Crystal record: RbKCrO3 (Cmce)

The starting structure is that of Rb2TiO3 (Cmce), with Ti replaced by Cr, and the Rb on one of its sites replaced by K.

VASP relaxed the atoms and the lattice in PBE+U, with PBE PAW potentials (O, K_sv, Cr_pv, Rb_sv), a 520 eV cutoff, Gaussian smearing of 0.05 eV, U = 3.7 eV on Cr d and 4×4×2 k-points along the computed cell's own vectors. r2SCAN was run once at that geometry, with no U, from the same starting spins. Its potential for Cr has the 3p shell in the core. The spins are collinear and spin–orbit coupling is left out, so no moment has an orbital part. An atom's moment is the part within a sphere round it, so the atoms' moments needn't add up to the cell's. In a test, such moments on V to Ni lay typically 0.2 to 0.4 μB from measured ordered moments. In a test, a search of spin orders like the one below ended with antiparallel spins for three in four known antiferromagnets, and with parallel ones for seven in eight ferromagnets.

Computing times, on virtual CPUs of a shared server
Method | k-points | Work | Runs | Total CPU time
PBE+U (VASP) | 4×4×2 | 1 cell of 24 atoms, relaxed | 7 | 7 h
r2SCAN (VASP) | 4×4×2 | 1 cell of 24 atoms, fixed geometry | 1 | 1.9 h
A total includes any relaxation, mostly from another method's geometry, and further runs for band edges, spin states, other properties or references, whose cells and meshes can differ.

The PBE+U formation energy is against the pure elements, each relaxed by the same method but with no U on Cr. It includes the fitted corrections of Wang et al. (2021) that the Materials Project uses: −0.687 eV for each O and −1.999 eV for each Cr. In a test on known compounds, such values lay typically 0.05 eV per atom from measured enthalpies, and over 0.18 in one case of ten. It doesn't show whether the crystal is stable against other compounds.

The crystal is orthorhombic (Cmce). Its 24-atom cell in fractional coordinates:
a, b, c = 6.611, 6.611, 13.087 Å; α, β, γ = 90°, 90°, 127.46°
O 0.4773 0.0227 0.25
O 0.0227 0.4773 0.75
O 0.5227 0.9773 0.75
O 0.9773 0.5227 0.25
O 0.9036 0.0964 0.3671
O 0.0964 0.9036 0.6328
O 0.5964 0.4036 0.8672
O 0.1719 0.8281 0.0603
O 0.6719 0.3281 0.4397
O 0.3281 0.6719 0.5603
O 0.8281 0.1719 0.9397
O 0.4036 0.5964 0.1328
K 0.8627 0.1373 0.5768
K 0.3627 0.6373 0.9232
K 0.6373 0.3627 0.0768
K 0.1373 0.8627 0.4232
Cr 0.2604 0.7396 0.1668
Cr 0.2396 0.7604 0.6668
Cr 0.7396 0.2604 0.8332
Cr 0.7604 0.2396 0.3332
Rb 0.9457 0.0543 0.1377
Rb 0.0543 0.9457 0.8623
Rb 0.5543 0.4457 0.6377
Rb 0.4457 0.5543 0.3623

Spin moments in μB, in the same order of atoms:
PBE+U: 0.00 0.00 0.00 0.00 0.01 −0.01 0.01 −0.03 0.03 −0.03 0.03 −0.01 0.00 0.00 0.00 0.00 1.92 1.92 −1.92 −1.92 0.00 0.00 0.00 0.00
r2SCAN: 0.00 0.00 0.00 0.00 −0.02 0.02 −0.02 0.00 0.00 0.00 0.00 0.02 0.00 0.00 0.00 0.00 1.75 1.75 −1.75 −1.75 0.00 0.00 0.00 0.00

Net spin moment of the 24-atom cell: PBE+U gives 0.00 μB, r2SCAN gives 0.00 μB
Formation energy: PBE+U gives −1.986 eV/atom
Volume: PBE+U gives 18.92 Å³ per atom

In PBE+U the state given has antiparallel spins that cancel, and a gap at the computed k-points. Its spins started with sizes of 4 μB on Cr. The crystal was first relaxed from a start with parallel spins, and two other patterns of signs were then tried at that geometry. The lower lay 29 meV per atom of Cr below the first state, so it was relaxed in its turn and is the one given. The first had parallel spins, with a net moment of 8.00 μB for this cell. An order that wasn't tried may lie lower. The relaxation kept the symmetry of the atoms and their starting spins. Any distortions of under 0.02 Å were then averaged out.